Relaxed structures from a DFT study of Co on B's site in BAs (F-43m)

They can include metastable forms and reference structures, such as a clean host or a free molecule. Learned potentials proposed many of the starting structures, and made any amorphous part.

A periodic cell (As27B26Co), relaxed in r2SCAN:
54
Lattice="-7.1767 0 7.1767 0 7.1767 7.1767 -7.1767 7.1767 0" pbc="T T T"
B -2.465 2.47 0.036
B -4.709 4.709 0.037
B -4.798 2.379 2.435
B -2.377 4.8 2.435
As -3.588 3.589 3.604
As -5.983 5.984 3.575
As -8.369 8.372 3.575
B -7.205 2.427 4.795
B -9.566 4.79 4.787
B -4.793 4.795 4.788
B -11.938 7.156 4.801
B -7.176 7.178 4.78
B -2.414 7.199 4.799
B -9.559 9.561 4.789
B -4.786 9.566 4.787
B -7.147 11.928 4.797
As -5.99 3.603 5.98
As -8.37 5.986 5.979
As -3.599 5.992 5.981
As -10.753 8.364 5.982
As -5.983 8.37 5.979
As -8.362 10.752 5.98
B -4.787 2.392 7.148
B -2.389 4.786 7.148
B -7.181 4.794 7.191
B -9.562 7.173 7.191
B -4.79 7.183 7.191
B -7.171 9.561 7.191
As -8.38 3.607 8.386
As -10.748 5.972 8.386
As -5.985 5.988 8.384
As -13.162 8.37 8.359
As -8.367 8.368 8.384
As -3.604 8.383 8.386
As -5.972 10.748 8.386
As -10.764 10.766 8.369
As -8.366 13.162 8.36
B -7.176 2.386 9.55
B -11.969 7.173 9.55
B -7.176 7.178 9.599
B -2.383 7.182 9.551
B -9.571 9.573 9.568
B -11.958 11.959 9.568
B -7.176 11.97 9.551
As -13.153 10.748 10.748
As -8.376 10.785 10.748
As -8.354 5.993 10.814
As -10.775 8.377 10.753
As -5.997 8.362 10.814
As -10.754 13.155 10.754
As -8.534 8.553 13.174
As -10.764 10.766 13.152
As -12.995 12.98 13.177
Co -7.178 7.179 14.097

A periodic cell (As27B26Co, atomic moments summing to 1.6 μB), relaxed in r2SCAN:
54
Lattice="-7.1767 0 7.1767 0 7.1767 7.1767 -7.1767 7.1767 0" pbc="T T T"
Co -7.176 7.178 0.01
B -2.408 0.01 2.414
B -0.006 2.415 2.417
B -7.17 4.764 2.416
B -4.768 7.169 2.414
As -3.588 3.589 3.584
As -5.979 5.979 3.595
As -8.374 8.376 3.595
B -9.57 4.783 4.787
B -4.783 4.784 4.79
B -7.176 7.178 4.788
B -9.569 9.572 4.79
As -5.989 3.589 5.975
As -8.373 5.981 5.98
As -3.587 5.99 5.976
As -10.765 8.366 5.976
As -5.98 8.374 5.98
As -8.363 10.767 5.976
B -4.789 2.39 7.156
B -7.178 4.785 7.181
B -2.386 4.789 7.156
B -9.57 7.176 7.181
B -4.783 7.179 7.181
B -7.175 9.57 7.181
As -8.376 3.586 8.366
As -10.769 5.978 8.365
As -5.981 5.982 8.371
As -8.372 8.373 8.371
As -3.583 8.377 8.365
As -10.764 10.766 8.378
As -5.976 10.769 8.366
As -13.098 8.44 8.491
As -8.43 13.094 8.49
B -9.566 4.788 9.567
B -4.785 4.788 9.569
B -7.176 7.178 9.571
B -9.567 9.568 9.57
B -4.786 9.567 9.567
As -8.37 5.983 10.766
As -10.762 8.373 10.766
As -5.982 8.372 10.766
As -13.158 10.768 10.766
As -8.371 10.764 10.766
As -10.766 13.159 10.766
B -9.587 7.185 11.938
B -7.187 9.589 11.937
B -14.342 11.944 11.937
B -11.942 14.348 11.938
B -11.959 9.572 11.964
As -8.444 8.453 13.085
As -13.084 13.08 13.085
As -10.765 10.766 13.163
B -9.584 9.588 14.333
B -11.944 11.944 14.333

A periodic cell (As27B26Co, charge +2), relaxed in r2SCAN:
54
Lattice="-7.1767 0 7.1767 0 7.1767 7.1767 -7.1767 7.1767 0" pbc="T T T"
B -4.777 4.775 0.002
Co -7.178 7.178 0.102
B -2.412 0.031 2.402
B -4.779 2.396 2.385
B -0.022 2.424 2.407
B -7.152 4.755 2.407
B -4.763 7.148 2.403
As -3.587 3.589 3.581
As -5.989 5.986 3.591
As -8.363 8.37 3.591
B -4.788 0.034 4.778
B -7.143 2.395 4.776
B -2.392 2.39 4.772
B -9.566 4.784 4.792
B -4.783 4.788 4.771
B -0.031 4.785 4.777
B -2.388 7.145 4.778
B -7.176 7.178 4.784
B -4.786 9.571 4.792
As -5.982 3.609 5.974
As -8.37 5.984 5.978
As -3.603 5.985 5.975
As -10.749 8.37 5.975
As -5.981 8.371 5.979
As -8.37 10.747 5.974
B -4.756 2.423 7.13
B -2.42 4.755 7.13
B -9.576 2.405 7.178
B -7.175 4.793 7.174
B -9.566 7.176 7.174
B -4.786 7.18 7.174
B -7.178 9.562 7.174
As -8.372 3.602 8.361
As -10.757 5.98 8.36
As -5.982 5.988 8.366
As -8.37 8.367 8.367
As -3.594 8.377 8.36
As -10.765 10.766 8.402
As -5.98 10.753 8.36
As -13.047 8.496 8.463
As -8.483 13.033 8.465
B -9.573 4.784 9.562
B -4.795 4.796 9.569
B -7.176 7.177 9.562
B -9.558 9.559 9.569
As -8.372 5.981 10.747
As -5.981 8.374 10.747
As -10.756 8.388 10.778
As -13.145 10.779 10.781
As -8.384 10.753 10.781
As -10.773 13.143 10.778
As -8.419 8.43 13.104
As -13.11 13.104 13.106
As -10.765 10.767 13.156

A periodic cell (As27B26Co, charge -2, atomic moments summing to 1.7 μB), relaxed in r2SCAN:
54
Lattice="-7.1767 0 7.1767 0 7.1767 7.1767 -7.1767 7.1767 0" pbc="T T T"
As -3.588 3.589 3.591
As -5.984 5.985 3.573
As -8.368 8.37 3.573
B -9.572 4.782 4.791
B -4.792 4.792 4.792
B -7.176 7.178 4.788
B -9.56 9.563 4.792
As -5.978 3.583 5.985
As -8.373 5.98 5.983
As -3.582 5.98 5.984
As -10.77 8.375 5.984
As -5.98 8.374 5.983
As -8.374 10.773 5.985
B -7.176 4.783 7.186
B -9.571 7.178 7.186
B -4.781 7.178 7.186
B -11.952 9.579 7.209
B -7.176 9.573 7.186
B -9.577 11.953 7.209
As -8.369 3.579 8.376
As -10.773 5.983 8.376
As -5.978 5.98 8.38
As -13.145 8.385 8.389
As -8.374 8.376 8.38
As -3.579 8.372 8.376
As -10.764 10.766 8.366
As -5.983 10.777 8.376
As -8.384 13.147 8.389
B -9.558 4.794 9.579
B -11.962 7.204 9.577
B -7.176 7.178 9.586
B -14.324 9.568 9.576
B -9.572 9.574 9.583
B -4.793 9.562 9.578
B -11.956 11.958 9.583
B -7.205 11.964 9.576
B -9.567 14.328 9.577
As -8.366 5.987 10.792
As -10.772 8.364 10.76
As -5.985 8.369 10.792
As -13.166 10.758 10.759
As -8.362 10.774 10.759
As -10.756 13.168 10.76
B -9.598 7.211 11.957
B -11.957 9.574 11.968
B -7.209 9.6 11.959
B -14.32 11.932 11.96
B -11.93 14.322 11.957
As -8.488 8.494 13.101
As -13.041 13.039 13.101
As -10.765 10.766 13.173
Co -7.176 7.178 14.193
B -9.599 9.602 14.347
B -11.93 11.93 14.347

A periodic cell (As27B26Co, charge -4), relaxed in r2SCAN:
54
Lattice="-7.1767 0 7.1767 0 7.1767 7.1767 -7.1767 7.1767 0" pbc="T T T"
B -9.564 7.14 2.429
As -3.58 3.584 3.578
As -5.968 5.979 3.567
As -8.358 8.371 3.566
B -7.194 2.433 4.766
B -9.565 4.774 4.792
B -4.772 4.796 4.8
B -7.165 7.172 4.789
B -9.546 9.564 4.796
As -5.974 3.58 5.966
As -8.371 5.971 5.971
As -3.543 5.984 5.973
As -10.766 8.361 5.967
As -5.963 8.373 5.971
As -8.356 10.785 5.974
B -9.548 2.409 7.144
Co -0.129 7.057 7.059
B -7.163 4.786 7.182
B -9.556 7.176 7.185
B -4.753 7.18 7.183
B -11.986 9.531 7.194
B -7.158 9.58 7.183
B -9.573 11.937 7.21
As -13.23 8.293 8.315
As -8.359 3.572 8.361
As -10.769 5.981 8.362
As -5.958 5.984 8.363
As -8.36 8.376 8.364
As -3.531 8.369 8.357
As -10.783 10.732 8.354
As -5.967 10.793 8.36
As -8.399 13.104 8.464
B -14.314 9.537 9.549
B -9.546 4.792 9.568
B -11.985 7.199 9.552
B -7.17 7.169 9.577
B -9.558 9.57 9.582
B -4.779 9.55 9.556
B -7.195 11.943 9.602
B -11.947 11.955 9.58
As -10.756 8.356 10.743
As -13.155 10.762 10.743
As -8.362 5.978 10.765
As -5.967 8.373 10.771
As -8.352 10.763 10.761
As -10.755 13.167 10.763
B -11.923 14.311 11.947
B -9.543 7.223 11.952
B -11.943 9.573 11.96
B -14.296 11.958 11.951
As -8.392 8.46 13.1
As -13.087 13.113 13.112
As -10.759 10.76 13.167
B -11.942 11.96 14.322

A periodic cell (As27B26Co, charge -4, atomic moments summing to 1.4 μB), relaxed in r2SCAN:
54
Lattice="-7.1767 0 7.1767 0 7.1767 7.1767 -7.1767 7.1767 0" pbc="T T T"
B -7.2 4.792 2.408
B -9.558 7.151 2.406
B -7.153 9.564 2.41
As -3.587 3.59 3.579
As -5.986 5.987 3.577
As -8.368 8.368 3.577
B -4.789 4.792 4.803
B -7.176 7.178 4.809
B -9.564 9.563 4.803
As -5.991 3.576 5.982
As -8.379 5.976 5.976
As -3.572 5.992 5.981
As -10.781 8.362 5.982
As -5.973 8.38 5.977
As -8.362 10.78 5.98
B -7.183 4.782 7.196
B -9.573 7.17 7.196
B -4.779 7.184 7.195
B -11.969 9.566 7.215
B -7.17 9.573 7.194
B -9.56 11.966 7.215
As -8.373 3.568 8.369
As -10.789 5.981 8.368
As -5.983 5.985 8.369
As -13.182 8.359 8.399
As -8.369 8.37 8.369
As -3.564 8.375 8.367
As -10.765 10.766 8.36
As -5.979 10.787 8.368
As -8.345 13.175 8.395
B -9.558 4.798 9.572
B -11.97 7.205 9.585
B -7.176 7.177 9.591
B -9.568 9.571 9.584
B -4.794 9.558 9.573
B -11.96 11.962 9.584
As -8.37 5.984 10.783
As -10.769 8.363 10.754
As -5.982 8.371 10.782
As -13.168 10.763 10.756
As -8.361 10.77 10.756
As -10.758 13.169 10.753
B -9.591 7.221 11.951
B -11.95 9.581 11.973
B -7.216 9.592 11.954
B -14.312 11.94 11.955
B -9.579 11.951 11.973
B -11.938 14.311 11.95
As -8.458 8.468 13.101
As -13.07 13.064 13.101
As -10.765 10.766 13.171
Co -7.173 7.18 14.204
B -9.585 9.589 14.345
B -11.944 11.944 14.345

A periodic cell (As27B26Co, charge -3, atomic moments summing to 1.1 μB), relaxed in r2SCAN:
54
Lattice="-7.1767 0 7.1767 0 7.1767 7.1767 -7.1767 7.1767 0" pbc="T T T"
As -3.588 3.589 3.586
As -5.983 5.985 3.571
As -8.369 8.37 3.571
B -9.574 4.78 4.794
B -4.79 4.792 4.795
B -7.176 7.178 4.789
B -9.561 9.563 4.796
As -5.983 3.579 5.981
As -8.375 5.979 5.978
As -3.576 5.986 5.982
As -10.776 8.37 5.981
As -5.977 8.376 5.978
As -8.369 10.777 5.981
B -7.178 4.781 7.186
B -9.572 7.176 7.187
B -4.781 7.179 7.187
B -11.956 9.576 7.214
B -7.174 9.574 7.186
B -9.573 11.956 7.214
As -8.368 3.571 8.375
As -10.783 5.986 8.375
As -5.979 5.981 8.375
As -13.16 8.374 8.39
As -8.373 8.374 8.375
As -3.57 8.369 8.374
As -10.765 10.766 8.37
As -5.984 10.785 8.375
As -8.369 13.158 8.39
B -9.556 4.798 9.572
B -11.969 7.21 9.583
B -7.176 7.178 9.586
B -14.321 9.562 9.581
B -9.569 9.572 9.587
B -4.796 9.557 9.572
B -11.96 11.96 9.587
B -7.208 11.97 9.581
B -9.559 14.323 9.582
As -8.371 5.983 10.786
As -10.769 8.365 10.76
As -5.981 8.372 10.786
As -13.165 10.763 10.762
As -8.365 10.769 10.761
As -10.76 13.167 10.759
B -9.588 7.22 11.954
B -11.955 9.576 11.971
B -7.217 9.59 11.956
B -14.311 11.942 11.956
B -11.94 14.313 11.953
As -8.466 8.473 13.105
As -13.062 13.06 13.105
As -10.764 10.766 13.175
Co -7.176 7.178 14.208
B -9.587 9.591 14.345
B -11.942 11.941 14.345

A periodic cell (As27B26Co, charge -1, atomic moments summing to 0.9 μB), relaxed in r2SCAN:
54
Lattice="-7.1767 0 7.1767 0 7.1767 7.1767 -7.1767 7.1767 0" pbc="T T T"
B -4.787 2.39 2.409
B -7.177 4.791 2.409
B -9.559 7.179 2.407
B -4.784 7.187 2.407
B -7.166 9.575 2.41
As -3.583 3.595 3.597
As -5.973 5.983 3.597
As -8.371 8.382 3.597
B -7.201 2.428 4.776
B -9.568 4.786 4.791
B -4.779 4.791 4.804
B -11.93 7.156 4.777
B -7.172 7.182 4.795
B -9.563 9.576 4.804
As -5.984 3.589 5.984
As -8.37 5.984 5.984
As -3.576 5.995 5.986
As -10.766 8.37 5.984
As -5.975 8.379 5.986
As -8.359 10.777 5.985
B -9.603 2.441 7.179
B -4.8 2.38 7.18
B -11.917 4.748 7.179
B -7.174 4.789 7.189
B -9.566 7.18 7.189
B -4.777 7.185 7.191
B -7.17 9.576 7.191
B -9.543 11.986 7.182
As -8.37 3.59 8.379
As -10.765 5.984 8.378
As -5.976 5.986 8.38
As -13.169 8.369 8.432
As -8.369 8.377 8.38
As -3.578 8.382 8.379
As -10.76 10.77 8.374
As -5.973 10.774 8.38
As -8.349 13.175 8.431
B -9.556 4.799 9.585
B -7.172 7.183 9.587
B -9.567 9.577 9.578
B -11.954 11.964 9.578
As -8.361 5.992 10.791
As -10.768 8.374 10.762
As -5.982 8.373 10.79
As -13.157 10.762 10.761
As -8.364 10.78 10.759
As -10.753 13.167 10.759
B -9.589 7.21 11.955
B -11.954 9.577 11.969
B -14.318 11.939 11.955
As -8.49 8.513 13.117
As -13.029 13.031 13.117
As -10.761 10.77 13.173
Co -7.17 7.184 14.195

A periodic cell (As27B26Co, charge -1, atomic moments summing to 2.4 μB), relaxed in r2SCAN:
54
Lattice="-7.1767 0 7.1767 0 7.1767 7.1767 -7.1767 7.1767 0" pbc="T T T"
Co -7.176 7.178 0.025
As -3.588 3.589 3.584
As -5.982 5.984 3.579
As -8.37 8.372 3.579
B -9.569 4.784 4.788
B -4.788 4.789 4.787
B -7.176 7.178 4.786
B -9.564 9.567 4.787
B -4.783 9.572 4.788
As -5.983 3.586 5.977
As -8.372 5.981 5.979
As -3.584 5.984 5.977
As -10.767 8.371 5.977
As -5.98 8.374 5.979
As -8.369 10.77 5.977
B -7.176 4.784 7.181
B -9.57 7.178 7.181
B -4.782 7.178 7.181
B -11.939 9.593 7.184
B -7.176 9.572 7.181
B -9.59 11.939 7.184
As -8.372 3.581 8.367
As -10.772 5.981 8.367
As -5.98 5.981 8.372
As -8.372 8.374 8.372
As -3.58 8.374 8.367
As -10.764 10.766 8.366
As -5.98 10.775 8.367
As -13.076 8.456 8.452
As -8.453 13.076 8.453
B -9.565 4.788 9.567
B -11.942 7.188 9.59
B -7.176 7.178 9.574
B -14.342 9.589 9.59
B -9.568 9.57 9.575
B -4.787 9.567 9.566
B -7.187 11.943 9.59
B -11.961 11.962 9.575
B -9.587 14.345 9.591
As -8.371 5.982 10.769
As -10.762 8.367 10.766
As -5.981 8.373 10.769
As -13.164 10.768 10.765
As -8.365 10.764 10.766
As -10.766 13.165 10.766
B -9.586 7.194 11.946
B -7.193 9.587 11.947
B -14.335 11.945 11.947
B -11.943 14.339 11.946
As -8.442 8.444 13.084
As -13.087 13.088 13.084
As -10.764 10.766 13.161
B -9.583 9.585 14.333
B -11.946 11.947 14.332

A periodic cell (As27B26Co, charge +1, atomic moments summing to 0.9 μB), relaxed in r2SCAN:
54
Lattice="-7.1767 0 7.1767 0 7.1767 7.1767 -7.1767 7.1767 0" pbc="T T T"
B -2.428 2.432 0.006
B -4.747 4.747 0.006
B -2.403 0.021 2.394
B -4.786 2.391 2.401
B -0.013 2.408 2.395
B -7.163 4.771 2.395
B -2.389 4.788 2.402
B -4.772 7.158 2.393
As -3.588 3.589 3.59
As -5.983 5.984 3.588
As -8.368 8.372 3.589
B -4.773 0.007 4.779
B -7.178 2.408 4.778
B -9.567 4.786 4.786
B -4.787 4.788 4.781
B -7.176 7.177 4.785
B -2.402 7.172 4.779
B -9.565 9.568 4.781
B -4.786 9.569 4.787
B -7.174 11.948 4.778
As -5.987 3.6 5.973
As -8.373 5.982 5.979
As -3.598 5.989 5.975
As -10.755 8.367 5.974
As -5.98 8.373 5.98
As -8.365 10.756 5.974
B -4.766 2.412 7.135
B -2.409 4.768 7.135
B -7.177 4.79 7.18
B -9.565 7.177 7.18
B -4.788 7.178 7.181
B -7.175 9.566 7.18
As -8.376 3.599 8.37
As -10.755 5.976 8.369
As -5.983 5.984 8.373
As -8.37 8.371 8.373
As -3.597 8.379 8.369
As -13.071 8.462 8.446
As -10.764 10.766 8.383
As -5.977 10.757 8.37
As -8.457 13.071 8.446
B -4.787 4.788 9.568
B -7.176 7.178 9.576
B -9.566 9.567 9.568
As -8.366 5.985 10.772
As -10.764 8.379 10.767
As -5.985 8.371 10.772
As -13.154 10.764 10.765
As -8.375 10.767 10.765
As -10.765 13.153 10.767
As -8.476 8.486 13.128
As -13.052 13.046 13.128
As -10.764 10.766 13.157
Co -7.176 7.178 14.349

A periodic cell (As64B63Co, atomic moments summing to 1.6 μB), relaxed in r2SCAN:
128
Lattice="-9.5689 0 9.5689 0 9.5689 9.5689 -9.5689 9.5689 0" pbc="T T T"
B -2.388 0.013 2.386
As -3.587 3.588 3.582
As -5.981 5.979 3.584
As -8.37 8.377 3.584
As -10.754 10.769 3.582
B -4.784 0.01 4.781
B -2.391 2.389 4.778
B -4.785 4.781 4.782
B -0.002 4.784 4.782
B -11.956 7.179 4.78
B -7.177 7.177 4.78
B -9.567 9.568 4.78
As -5.983 3.586 5.979
As -8.373 5.983 5.978
As -3.588 5.98 5.977
As -10.763 8.377 5.977
As -5.98 8.374 5.976
As -13.156 10.767 5.979
As -8.372 10.764 5.977
As -10.766 13.153 5.976
B -0.001 7.142 7.145
B -7.181 0.009 7.175
B -4.789 2.387 7.176
B -11.964 4.792 7.171
B -7.179 4.784 7.175
B -2.393 4.777 7.172
B -14.353 7.177 7.176
B -9.569 7.178 7.173
B -4.782 7.178 7.174
B -11.962 9.567 7.174
B -7.175 9.568 7.173
B -9.568 11.957 7.173
B -7.176 14.349 7.172
As -8.378 3.59 8.371
As -10.766 5.985 8.368
As -5.981 5.984 8.367
As -13.159 8.375 8.371
As -8.372 8.375 8.367
As -3.584 8.379 8.366
As -15.557 10.766 8.381
As -10.766 10.764 8.369
As -5.979 10.765 8.368
As -13.158 13.153 8.368
As -8.372 13.153 8.368
As -10.765 15.536 8.367
Co -9.564 0.009 9.564
B -7.153 2.426 9.576
B -9.569 4.789 9.565
B -4.781 4.786 9.561
B -11.962 7.177 9.566
B -7.175 7.178 9.565
B -2.41 7.15 9.56
B -14.356 9.566 9.568
B -9.569 9.568 9.566
B -4.782 9.568 9.563
B -11.962 11.957 9.566
B -7.175 11.958 9.565
B -9.568 14.344 9.566
B -4.787 14.353 9.567
B -7.153 16.712 9.568
As -10.762 3.591 10.757
As -13.158 5.983 10.761
As -8.373 5.986 10.76
As -15.553 8.377 10.763
As -10.767 8.374 10.762
As -5.979 8.377 10.759
As -13.159 10.764 10.762
As -8.371 10.765 10.761
As -3.584 10.769 10.75
As -15.536 13.177 10.763
As -10.765 13.152 10.762
As -5.979 13.154 10.761
As -13.169 15.535 10.761
As -8.37 15.535 10.763
As -10.819 17.832 10.824
As -17.861 10.846 10.854
B -9.557 2.431 11.987
B -11.96 4.785 11.955
B -7.175 4.792 11.959
B -14.356 7.177 11.956
B -9.569 7.178 11.958
B -4.782 7.179 11.953
B -16.717 9.583 11.988
B -11.962 9.568 11.959
B -7.176 9.568 11.957
B -14.354 11.961 11.958
B -9.569 11.956 11.959
B -4.781 11.957 11.955
B -7.175 14.345 11.959
B -11.96 14.351 11.957
B -9.564 16.714 11.982
As -10.766 5.983 13.152
As -13.158 8.373 13.153
As -8.374 8.376 13.153
As -15.534 10.763 13.169
As -10.768 10.766 13.155
As -5.981 10.767 13.152
As -17.939 13.176 13.168
As -13.16 13.159 13.152
As -8.372 13.154 13.155
As -10.764 15.534 13.168
As -15.546 15.553 13.152
As -13.159 17.938 13.157
B -7.178 7.176 14.347
B -14.353 9.573 14.349
B -11.964 11.964 14.347
B -9.567 14.354 14.348
B -11.96 7.177 14.35
B -9.571 9.568 14.35
B -16.744 11.96 14.351
B -7.18 11.956 14.353
B -14.353 14.356 14.351
As -10.767 8.377 15.547
As -13.173 10.765 15.529
As -15.549 13.156 15.544
As -10.769 13.177 15.531
As -17.941 15.531 15.528
As -13.157 15.555 15.543
As -15.548 17.936 15.543
As -8.385 10.768 15.55
B -11.989 9.586 16.711
B -14.354 11.962 16.74
B -9.584 11.997 16.714
As -10.848 10.844 17.854
As -13.171 13.176 17.936
As -15.534 15.533 17.938
As -17.886 17.823 17.878
B -11.988 11.996 19.121

A periodic cell (As64B63Co, charge +1, atomic moments summing to 0.9 μB), relaxed in r2SCAN:
128
Lattice="-9.5689 0 9.5689 0 9.5689 9.5689 -9.5689 9.5689 0" pbc="T T T"
B -4.786 4.786 0.002
B -2.413 0.025 2.411
B -7.176 4.787 2.389
B -2.389 4.776 2.387
B -9.559 7.169 2.412
B -4.778 7.172 2.392
B -7.128 9.565 2.437
B -9.574 11.968 2.409
As -3.587 3.586 3.586
As -5.979 5.98 3.587
As -8.366 8.376 3.601
As -10.762 10.765 3.598
B -4.784 0.017 4.782
B -2.391 2.395 4.786
B -9.564 4.786 4.779
B -4.784 4.782 4.784
B -0.008 4.785 4.782
B -11.958 7.18 4.785
B -7.174 7.172 4.788
B -9.567 9.567 4.789
B -4.785 9.565 4.78
B -7.176 11.957 4.786
As -5.981 3.585 5.979
As -8.373 5.979 5.982
As -3.587 5.982 5.977
As -10.763 8.374 5.983
As -5.982 8.372 5.98
As -13.153 10.767 5.981
As -8.374 10.765 5.983
As -10.765 13.158 5.981
B -7.157 0.022 7.153
B -4.781 2.393 7.174
B -7.18 4.775 7.177
B -2.39 4.789 7.175
B -14.347 7.18 7.174
B -9.569 7.173 7.177
B -4.787 7.173 7.173
B -11.959 9.569 7.176
B -7.178 9.567 7.176
B -9.568 11.963 7.176
B -4.792 11.959 7.17
B -7.18 14.356 7.175
As -8.383 3.576 8.373
As -10.764 5.977 8.372
As -5.985 5.979 8.368
As -13.151 8.374 8.372
As -8.374 8.371 8.37
As -3.598 8.381 8.363
As -15.538 10.763 8.372
As -10.763 10.767 8.37
As -5.985 10.766 8.37
As -13.153 13.158 8.367
As -8.374 13.16 8.372
As -10.761 15.552 8.371
Co -9.572 0.022 9.566
B -9.57 4.777 9.566
B -4.783 4.784 9.556
B -16.722 7.168 9.575
B -11.959 7.173 9.567
B -7.179 7.173 9.565
B -2.405 7.176 9.553
B -14.345 9.567 9.568
B -9.569 9.568 9.566
B -4.79 9.568 9.565
B -16.728 11.966 9.56
B -11.959 11.963 9.566
B -7.177 11.963 9.566
B -2.421 11.978 9.561
B -9.567 14.358 9.567
As -10.762 3.576 10.755
As -13.153 5.978 10.763
As -8.375 5.976 10.759
As -15.534 8.374 10.769
As -10.764 8.371 10.761
As -5.986 8.374 10.758
As -13.152 10.766 10.761
As -8.373 10.767 10.76
As -3.599 10.767 10.757
As -15.539 13.163 10.771
As -10.762 13.159 10.76
As -5.983 13.159 10.763
As -13.168 15.544 10.767
As -8.372 15.551 10.762
As -17.835 10.797 10.871
As -10.838 17.872 10.852
B -7.177 4.784 11.958
B -9.569 7.173 11.955
B -4.788 7.181 11.955
B -11.959 9.567 11.957
B -7.178 9.569 11.956
B -14.349 11.957 11.959
B -9.568 11.963 11.956
B -4.788 11.963 11.959
B -11.957 14.358 11.955
As -10.765 5.979 13.149
As -8.375 8.373 13.148
As -10.765 10.767 13.149
As -13.154 8.372 13.152
As -15.527 10.765 13.178
As -5.984 10.767 13.151
As -17.934 13.164 13.166
As -13.157 13.162 13.15
As -8.371 13.158 13.151
As -15.548 15.549 13.152
As -10.766 15.542 13.167
As -13.169 17.934 13.166
B -11.96 7.174 14.347
B -7.178 7.179 14.343
B -9.57 9.567 14.343
B -11.964 11.961 14.343
B -7.178 11.962 14.348
B -14.354 14.356 14.349
As -10.771 8.38 15.536
As -13.184 10.767 15.518
As -8.379 10.766 15.537
As -15.551 13.161 15.545
As -10.772 13.169 15.529
As -17.936 15.544 15.534
As -13.156 15.55 15.545
As -15.537 17.932 15.533
B -9.579 7.175 16.726
B -12.01 9.576 16.692
B -9.577 11.977 16.714
B -11.962 14.355 16.74
As -10.872 10.813 17.832
As -13.173 13.168 17.928
As -15.535 15.541 17.932
As -17.856 17.872 17.868

A periodic cell (As64B63Co, atomic moments summing to 1.7 μB), relaxed in r2SCAN:
128
Lattice="-9.5689 0 9.5689 0 9.5689 9.5689 -9.5689 9.5689 0" pbc="T T T"
B -9.565 7.165 2.399
As -3.59 3.59 3.587
As -5.983 5.982 3.584
As -8.373 8.377 3.588
As -10.766 10.769 3.589
B -4.782 0.003 4.778
B -2.394 2.395 4.784
B -9.564 4.787 4.78
B -4.787 4.787 4.784
B -11.959 7.18 4.778
B -7.179 7.178 4.781
B -9.571 9.572 4.781
B -4.785 9.565 4.781
As -5.984 3.587 5.981
As -8.373 5.983 5.979
As -3.588 5.983 5.98
As -10.764 8.375 5.978
As -5.982 8.373 5.978
As -13.159 10.767 5.98
As -8.373 10.764 5.978
As -10.766 13.158 5.981
B -4.789 2.39 7.178
B -7.18 4.785 7.176
B -2.39 4.788 7.177
B -9.57 7.178 7.174
B -4.787 7.178 7.175
B -11.963 9.569 7.173
B -7.176 9.57 7.174
B -9.569 11.961 7.174
As -8.377 3.59 8.373
As -10.765 5.98 8.37
As -5.983 5.982 8.369
As -13.157 8.37 8.369
As -8.373 8.374 8.369
As -3.591 8.375 8.37
As -15.557 10.756 8.37
As -10.766 10.764 8.369
As -5.98 10.765 8.37
As -13.155 13.155 8.369
As -8.371 13.156 8.368
As -10.756 15.553 8.369
B -7.162 2.408 9.567
B -9.571 4.786 9.568
B -4.783 4.786 9.56
B -11.962 7.176 9.565
B -7.178 7.178 9.566
B -2.404 7.163 9.563
B -14.354 9.567 9.563
B -9.57 9.569 9.567
B -4.784 9.57 9.566
B -11.961 11.959 9.566
B -7.176 11.961 9.565
B -9.568 14.35 9.564
As -10.768 3.594 10.764
As -13.16 5.982 10.762
As -8.373 5.981 10.762
As -15.553 8.372 10.754
As -10.766 8.371 10.762
As -5.981 8.374 10.761
As -13.158 10.761 10.759
As -8.371 10.765 10.762
As -3.594 10.769 10.762
As -15.537 13.168 10.764
As -10.762 13.154 10.759
As -5.983 13.159 10.762
As -13.165 15.54 10.764
As -8.372 15.551 10.752
As -10.846 17.89 10.842
As -17.882 10.849 10.856
B -9.566 2.424 11.987
B -11.962 4.789 11.959
B -7.178 4.783 11.957
B -14.356 7.18 11.955
B -9.569 7.177 11.959
B -4.782 7.18 11.956
B -16.725 9.57 11.977
B -11.962 9.568 11.958
B -7.177 9.569 11.96
B -2.419 9.571 11.983
B -14.35 11.96 11.955
B -9.569 11.959 11.958
B -4.788 11.964 11.959
B -11.957 14.351 11.954
B -7.181 14.356 11.955
As -15.546 15.547 13.149
As -10.766 5.982 13.157
As -13.158 8.372 13.154
As -8.372 8.37 13.156
As -15.536 10.766 13.165
As -10.765 10.763 13.153
As -5.983 10.766 13.156
As -17.946 13.174 13.172
As -13.156 13.158 13.151
As -8.373 13.156 13.153
As -10.766 15.542 13.16
As -13.171 17.946 13.168
B -9.569 4.784 14.35
B -7.171 7.171 14.344
B -9.569 9.568 14.348
B -16.746 11.96 14.349
B -11.961 11.961 14.347
B -14.35 14.352 14.348
B -11.959 7.181 14.353
B -7.181 11.959 14.354
As -13.17 10.767 15.532
As -15.548 13.153 15.544
As -10.767 13.168 15.534
As -17.939 15.529 15.527
As -13.152 15.549 15.543
As -15.529 17.939 15.525
As -10.757 8.373 15.55
As -8.375 10.755 15.551
B -11.983 9.569 16.72
B -14.352 11.962 16.742
B -9.57 11.975 16.727
B -16.741 14.348 16.738
B -11.961 14.353 16.742
B -19.122 16.709 16.706
B -14.348 16.741 16.737
B -16.71 19.122 16.705
As -17.852 17.844 17.847
As -10.862 10.849 17.878
As -13.175 13.174 17.943
As -15.531 15.531 17.936
Co -9.547 9.567 19.11
B -11.992 11.993 19.131
B -14.353 14.353 19.133
B -16.71 16.71 19.118
